Relaxed structures: W2Mo2Se3Te5

Shear strain was applied to W2Mo2Se3Te5 between [1-100] and [0001]. The strain is the decrease of the right angle between them, in hundredths of a radian. Only the atoms relaxed in the strained cells.

W2Mo2Se3Te5 (P3m1), relaxed in rev-vdW-DF2 (VASP):
{"group": "P3m1", "cell": {"a": 3.447, "c": 27.34}, "sites": [["Mo", "1a", 0, 0, 0.3674], ["Mo", "1a", 0, 0, 0.874], ["Se", "1a", 0, 0, 0.0617], ["Se", "1c", "2/3", "1/3", 0.3084], ["Se", "1c", "2/3", "1/3", 0.8151], ["Te", "1a", 0, 0, 0.1894], ["Te", "1a", 0, 0, 0.5604], ["Te", "1a", 0, 0, 0.6964], ["Te", "1c", "2/3", "1/3", 0.4356], ["Te", "1c", "2/3", "1/3", 0.9422], ["W", "1c", "2/3", "1/3", 0.121], ["W", "1c", "2/3", "1/3", 0.6283]]}

W2Mo2Se3Te5 (P3m1), +1.12% shear strain between [1-100] and [0001], relaxed in rev-vdW-DF2 (VASP):
{"group": "Cm", "cell": {"a": 5.971, "b": 3.447, "c": 27.341, "beta": 90.64}, "sites": [["Mo", "2a", 0.3321, 0, 0.3674], ["Mo", "2a", 0.3342, 0, 0.8741], ["Se", "2a", 0.1626, 0.5, 0.3085], ["Se", "2a", 0.1647, 0.5, 0.8151], ["Se", "2a", 0.3293, 0, 0.0617], ["Te", "2a", 0.1686, 0.5, 0.4356], ["Te", "2a", 0.1707, 0.5, 0.9422], ["Te", "2a", 0.3313, 0, 0.5604], ["Te", "2a", 0.3353, 0, 0.1894], ["Te", "2a", 0.3378, 0, 0.6964], ["W", "2a", 0.1654, 0.5, 0.121], ["W", "2a", 0.1679, 0.5, 0.6283]]}

W2Mo2Se3Te5 (P3m1), +2.25% shear strain between [1-100] and [0001], relaxed in rev-vdW-DF2 (VASP):
{"group": "Cm", "cell": {"a": 5.972, "b": 3.447, "c": 27.342, "beta": 91.29}, "sites": [["Mo", "2a", 0.3317, 0, 0.3674], ["Mo", "2a", 0.3355, 0, 0.8741], ["Se", "2a", 0.1594, 0.5, 0.3085], ["Se", "2a", 0.1633, 0.5, 0.8151], ["Se", "2a", 0.3244, 0, 0.0617], ["Te", "2a", 0.1715, 0.5, 0.4356], ["Te", "2a", 0.1754, 0.5, 0.9422], ["Te", "2a", 0.3287, 0, 0.5604], ["Te", "2a", 0.3366, 0, 0.1894], ["Te", "2a", 0.3416, 0, 0.6964], ["W", "2a", 0.1634, 0.5, 0.121], ["W", "2a", 0.1685, 0.5, 0.6283]]}

W2Mo2Se3Te5 (P3m1), +3.38% shear strain between [1-100] and [0001], relaxed in rev-vdW-DF2 (VASP):
{"group": "Cm", "cell": {"a": 5.972, "b": 3.447, "c": 27.344, "beta": 91.94}, "sites": [["Mo", "2a", 0.3313, 0, 0.3674], ["Mo", "2a", 0.3385, 0, 0.874], ["Se", "2a", 0.1562, 0.5, 0.3084], ["Se", "2a", 0.1634, 0.5, 0.815], ["Se", "2a", 0.3183, 0, 0.0618], ["Te", "2a", 0.1744, 0.5, 0.4355], ["Te", "2a", 0.1816, 0.5, 0.9421], ["Te", "2a", 0.3256, 0, 0.5604], ["Te", "2a", 0.3367, 0, 0.1895], ["Te", "2a", 0.3451, 0, 0.6964], ["W", "2a", 0.1602, 0.5, 0.1211], ["W", "2a", 0.1686, 0.5, 0.6283]]}
